Relaxed structures: LiEuPSe4

The amount of As in LiEuPSe4 was varied, by putting it in place of one P atom in cells of 42 and 28 atoms. In each cell the atoms and the lattice relaxed.

LiEuPSe4 (Ama2), spin-polarized, relaxed in PBEsol:
{"group": "Ama2", "cell": {"a": 9.643, "b": 9.727, "c": 7.217}, "sites": [["Eu", "4a", 0, 0, 0.4835], ["Li", "4a", 0, 0, 0.0109], ["P", "4b", 0.25, 0.2103, 0.9924], ["Se", "4b", 0.25, 0.0206, 0.1735], ["Se", "4b", 0.25, 0.3942, 0.1754], ["Se", "8c", 0.0553, 0.2105, 0.823]]}

LiEuPSe4 (Ama2), spin-polarized, relaxed in r2SCAN:
{"group": "Ama2", "cell": {"a": 9.804, "b": 9.918, "c": 7.465}, "sites": [["Eu", "4a", 0, 0, 0.4819], ["Li", "4a", 0, 0, 0.0081], ["P", "4b", 0.25, 0.2099, 0.9947], ["Se", "4b", 0.25, 0.0252, 0.1684], ["Se", "4b", 0.25, 0.3915, 0.1667], ["Se", "8c", 0.0604, 0.209, 0.8309]]}

LiEuPSe4 (Ama2), spin-polarized, relaxed in HSE06:
{"group": "Ama2", "cell": {"a": 9.819, "b": 9.971, "c": 7.597}, "sites": [["Eu", "4a", 0, 0, 0.4821], ["Li", "4a", 0, 0, 0.0068], ["P", "4b", 0.25, 0.2084, 0.9954], ["Se", "4b", 0.25, 0.0241, 0.1605], ["Se", "4b", 0.25, 0.3869, 0.1659], ["Se", "8c", 0.0616, 0.2079, 0.8355]]}

LiEuPSe4 (Ama2), spin-polarized, relaxed in HISS:
{"group": "Ama2", "cell": {"a": 9.829, "b": 9.945, "c": 7.549}, "sites": [["Eu", "4a", 0, 0, 0.483], ["Li", "4a", 0, 0, 0.0064], ["P", "4b", 0.25, 0.2085, 0.9955], ["Se", "4b", 0.25, 0.0249, 0.1602], ["Se", "4b", 0.25, 0.3861, 0.1658], ["Se", "8c", 0.0633, 0.2083, 0.8354]]}

As substituting for P in LiEuPSe4 (Ama2), 16.7% As, spin-polarized, relaxed in PBEsol (doubtful: the run may have ended in a false, metastable or unconverged electronic or spin state):
42
Lattice="-9.6633 0 0 0 9.7251 -0.0184 0 4.8837 -10.8758" pbc="T T T"
Li -9.619 14.551 -10.813
Li -4.876 14.551 -10.813
Se -2.416 4.715 -9.677
Se -2.416 10.798 -9.655
Se -7.247 5.098 -9.61
Se -7.247 8.737 -9.616
Se -9.286 11.786 -8.607
Se -5.208 11.786 -8.607
Se -4.283 7.689 -8.539
Se -0.548 7.689 -8.539
Eu -4.81 4.869 -7.377
Eu -0.021 4.869 -7.377
P -2.416 7.707 -7.312
As -7.247 11.819 -7.331
Li -9.597 9.716 -7.174
Li -4.898 9.716 -7.174
Se -7.247 4.043 -5.961
Se -2.416 5.93 -5.974
Se -2.416 9.547 -6.033
Se -7.247 9.874 -5.854
Se -4.284 2.801 -4.937
Se -0.548 2.801 -4.937
Se -9.146 6.902 -4.858
Se -5.349 6.902 -4.858
Eu -9.627 9.744 -3.754
Eu -4.868 9.744 -3.754
P -2.416 2.823 -3.705
P -7.247 6.919 -3.663
Li -9.587 4.787 -3.558
Li -4.908 4.787 -3.558
Se -2.416 4.669 -2.418
Se -2.416 10.766 -2.4
Se -7.247 5.087 -2.328
Se -7.247 8.691 -2.323
Se -9.134 2.043 -1.257
Se -5.361 2.043 -1.257
Se -4.276 7.68 -1.339
Se -0.555 7.68 -1.339
Eu -9.651 4.895 -0.13
Eu -4.844 4.895 -0.13
P -2.416 7.705 -0.104
P -7.247 2.051 -0.048

As substituting for P in LiEuPSe4 (Ama2), 16.7% As, spin-polarized, relaxed in r2SCAN (doubtful: the run may have ended in a false, metastable or unconverged electronic or spin state):
42
Lattice="-9.8133 0 0 0 9.9219 -0.0193 0 4.9829 -11.2407" pbc="T T T"
Li -9.791 4.966 -11.189
Li -4.929 4.966 -11.189
Se -2.453 4.753 -10.017
Se -7.36 5.239 -9.988
Se -7.36 8.873 -9.994
Se -2.453 11.035 -10.041
Se -4.308 7.854 -8.761
Se -0.598 7.854 -8.761
Se -9.358 11.998 -8.829
Se -5.362 11.998 -8.829
Eu -4.881 4.964 -7.647
Eu -0.025 4.964 -7.647
As -7.36 12.038 -7.559
P -2.453 7.85 -7.536
Li -9.795 9.919 -7.433
Li -4.925 9.919 -7.433
Se -2.453 9.679 -6.25
Se -7.36 4.064 -6.236
Se -2.453 6.055 -6.241
Se -7.36 10.12 -6.128
Se -4.307 2.879 -5.034
Se -0.599 2.879 -5.034
Se -9.229 7.036 -4.973
Se -5.491 7.036 -4.973
Eu -9.784 9.938 -3.895
Eu -4.936 9.938 -3.895
P -2.453 2.882 -3.804
P -7.36 7.056 -3.765
Li -9.755 4.911 -3.697
Li -4.965 4.911 -3.697
Se -2.453 4.712 -2.517
Se -7.36 5.228 -2.455
Se -7.36 8.849 -2.471
Se -2.453 11.002 -2.542
Se -9.223 2.084 -1.257
Se -5.497 2.084 -1.257
Se -4.307 7.857 -1.309
Se -0.6 7.857 -1.309
Eu -9.796 4.992 -0.144
Eu -4.924 4.992 -0.144
P -2.453 7.858 -0.084
P -7.36 2.089 -0.039

As substituting for P in LiEuPSe4 (Ama2), 16.7% As, spin-polarized, relaxed in HSE06:
42
Lattice="-9.8267 0 0 0 9.9877 -0.0089 0 5.0039 -11.4335" pbc="T T T"
Li -9.81 4.993 -11.391
Li -4.93 4.993 -11.391
Se -2.457 4.785 -10.244
Se -7.37 5.255 -10.21
Se -7.37 8.875 -10.179
Se -2.457 11.156 -10.194
Se -4.301 7.91 -8.878
Se -0.612 7.91 -8.878
Se -9.343 12.044 -8.921
Se -5.398 12.044 -8.921
Eu -4.889 4.999 -7.778
Eu -0.025 4.999 -7.778
P -2.457 7.908 -7.657
As -7.37 12.089 -7.677
Li -9.822 9.963 -7.558
Li -4.918 9.963 -7.558
Se -2.457 6.131 -6.355
Se -2.457 9.745 -6.404
Se -7.37 3.999 -6.344
Se -7.37 10.175 -6.331
Se -4.303 2.912 -5.068
Se -0.61 2.912 -5.068
Se -9.222 7.074 -5.039
Se -5.518 7.074 -5.039
Eu -9.821 9.991 -3.944
Eu -4.919 9.991 -3.944
P -2.457 2.912 -3.85
Li -9.802 4.973 -3.768
Li -4.938 4.973 -3.768
P -7.37 7.084 -3.828
Se -2.457 4.755 -2.604
Se -7.37 5.246 -2.569
Se -2.457 1.138 -2.55
Se -7.37 8.863 -2.532
Se -4.305 7.919 -1.279
Se -0.608 7.919 -1.279
Se -9.222 2.08 -1.245
Se -5.518 2.08 -1.245
Eu -9.824 5.006 -0.151
Eu -4.916 5.006 -0.151
P -2.457 7.927 -0.066
P -7.37 2.087 -0.034

As substituting for P in LiEuPSe4 (Ama2), 16.7% As, spin-polarized, relaxed in HISS:
42
Lattice="-9.8404 0 0 0 9.9615 -0.0045 0 4.986 -11.3578" pbc="T T T"
Li -9.821 4.97 -11.316
Li -4.94 4.97 -11.316
Se -2.46 4.755 -10.177
Se -7.38 5.246 -10.14
Se -7.38 8.841 -10.111
Se -2.46 11.121 -10.129
Se -9.331 12.022 -8.858
Se -5.43 12.022 -8.858
Se -4.291 7.886 -8.819
Se -0.629 7.886 -8.819
Eu -4.897 4.988 -7.714
Eu -0.023 4.988 -7.714
P -2.46 7.887 -7.604
As -7.38 12.057 -7.618
Li -9.839 9.941 -7.511
Li -4.921 9.941 -7.511
Se -2.46 9.712 -6.363
Se -7.38 3.977 -6.296
Se -2.46 6.124 -6.312
Se -7.38 10.155 -6.291
Se -4.293 2.897 -5.038
Se -0.628 2.897 -5.038
Se -9.219 7.056 -5.004
Se -5.542 7.056 -5.004
Eu -9.838 9.961 -3.905
Eu -4.923 9.961 -3.905
P -2.46 2.902 -3.824
P -7.38 7.064 -3.8
Li -9.81 4.952 -3.746
Li -4.951 4.952 -3.746
Se -2.46 4.733 -2.592
Se -7.38 5.239 -2.551
Se -2.46 1.141 -2.532
Se -7.38 8.831 -2.515
Se -4.294 7.892 -1.269
Se -0.626 7.892 -1.269
Se -9.218 2.075 -1.236
Se -5.542 2.075 -1.236
Eu -9.839 4.99 -0.142
Eu -4.922 4.99 -0.142
P -2.46 7.902 -0.06
P -7.38 2.082 -0.031

As substituting for P in LiEuPSe4 (Ama2), 25% As, spin-polarized, relaxed in PBEsol (doubtful: the run may have ended in a false, metastable or unconverged electronic or spin state):
28
Lattice="0 0.0136 -7.2484 -9.6712 0 0 0 9.7306 -0.0177" pbc="T T T"
Li -9.499 9.564 -7.205
Li -5.008 9.564 -7.205
Se -2.418 9.582 -6.123
Se -2.418 5.938 -6.045
Se -7.253 0.258 -5.899
Se -7.253 3.86 -5.933
Se -9.294 6.926 -4.983
Se -5.213 6.926 -4.983
Se -4.282 2.83 -4.897
Se -0.553 2.83 -4.897
Eu -4.802 0.014 -3.755
Eu -0.034 0.014 -3.755
P -2.418 2.843 -3.673
As -7.253 6.962 -3.711
Li -9.634 4.868 -3.541
Li -4.873 4.868 -3.541
Se -2.418 4.678 -2.387
Se -7.253 8.913 -2.364
Se -2.418 1.069 -2.335
Se -7.253 5.019 -2.244
Se -4.269 7.648 -1.384
Se -0.567 7.648 -1.384
Se -9.157 2.02 -1.19
Se -5.35 2.02 -1.19
Eu -9.629 4.889 -0.123
Eu -4.878 4.889 -0.123
P -2.418 7.707 -0.13
P -7.253 2.056 -0.008

As substituting for P in LiEuPSe4 (Ama2), 25% As, spin-polarized, relaxed in r2SCAN (doubtful: the run may have ended in a false, metastable or unconverged electronic or spin state):
28
Lattice="0 0.0228 -7.5021 -9.8163 0 0 0 9.9299 -0.0303" pbc="T T T"
Li -9.734 9.878 -7.498
Li -4.99 9.878 -7.498
Se -2.454 6.074 -6.327
Se -2.454 9.714 -6.337
Se -7.362 0.28 -6.21
Se -7.362 3.904 -6.206
Se -9.361 7.04 -5.092
Se -5.364 7.04 -5.092
Se -4.307 2.898 -5.009
Se -0.601 2.898 -5.009
Eu -4.882 9.939 -3.945
Eu -0.026 9.939 -3.945
P -2.454 2.889 -3.785
As -7.362 7.084 -3.823
Li -4.908 4.97 -3.683
Li 0 4.97 -3.683
Se -2.454 1.087 -2.501
Se -2.454 4.711 -2.492
Se -7.362 9.037 -2.528
Se -7.362 5.17 -2.387
Se -4.304 7.842 -1.345
Se -0.604 7.842 -1.345
Se -9.231 2.081 -1.212
Se -5.493 2.081 -1.212
Eu -9.767 4.994 -0.14
Eu -4.957 4.994 -0.14
P -2.454 7.854 -0.112
P -7.362 2.091 -0.006

As substituting for P in LiEuPSe4 (Ama2), 25% As, spin-polarized, relaxed in HSE06:
28
Lattice="0 0.0084 -7.6292 -9.8266 0 0 0 9.9956 -0.0112" pbc="T T T"
Li -9.768 9.957 -7.616
Li -4.972 9.957 -7.616
Se -2.457 9.784 -6.474
Se -7.37 0.259 -6.383
Se -2.457 6.172 -6.386
Se -7.37 3.877 -6.341
Se -4.302 2.923 -5.061
Se -0.611 2.923 -5.061
Se -9.343 7.054 -5.112
Se -5.397 7.054 -5.112
Eu -4.884 0.006 -3.983
Eu -0.029 0.006 -3.983
As -7.37 7.104 -3.868
P -2.457 2.917 -3.842
Li -4.913 4.978 -3.742
Li -0.001 4.978 -3.742
Se -2.457 4.752 -2.584
Se -7.37 9.011 -2.555
Se -2.457 1.135 -2.548
Se -7.37 5.196 -2.514
Se -4.301 7.907 -1.296
Se -0.612 7.907 -1.296
Se -9.223 2.083 -1.218
Se -5.517 2.083 -1.218
Eu -9.817 5.004 -0.129
Eu -4.923 5.004 -0.129
P -2.457 7.928 -0.077
P -7.37 2.091 -0.01

As substituting for P in LiEuPSe4 (Ama2), 25% As, spin-polarized, relaxed in HISS:
28
Lattice="0 0.0044 -7.5812 -9.8443 0 0 0 9.9703 -0.0058" pbc="T T T"
Li -9.789 9.924 -7.559
Li -4.977 9.924 -7.559
Se -2.461 6.148 -6.351
Se -2.461 9.741 -6.426
Se -7.383 0.266 -6.339
Se -7.383 3.858 -6.303
Se -9.335 7.046 -5.077
Se -5.431 7.046 -5.077
Se -4.292 2.911 -5.031
Se -0.63 2.911 -5.031
Eu -4.894 0.008 -3.942
Eu -0.028 0.008 -3.942
P -2.461 2.91 -3.818
As -7.383 7.085 -3.838
Li -4.919 4.967 -3.725
Li -0.003 4.967 -3.725
Se -2.461 4.733 -2.574
Se -2.461 1.144 -2.53
Se -7.383 5.186 -2.505
Se -7.383 8.972 -2.529
Se -4.292 7.884 -1.285
Se -0.63 7.884 -1.285
Se -9.223 2.077 -1.209
Se -5.544 2.077 -1.209
Eu -9.836 4.988 -0.122
Eu -4.93 4.988 -0.122
P -2.461 7.902 -0.071
P -7.383 2.086 -0.007
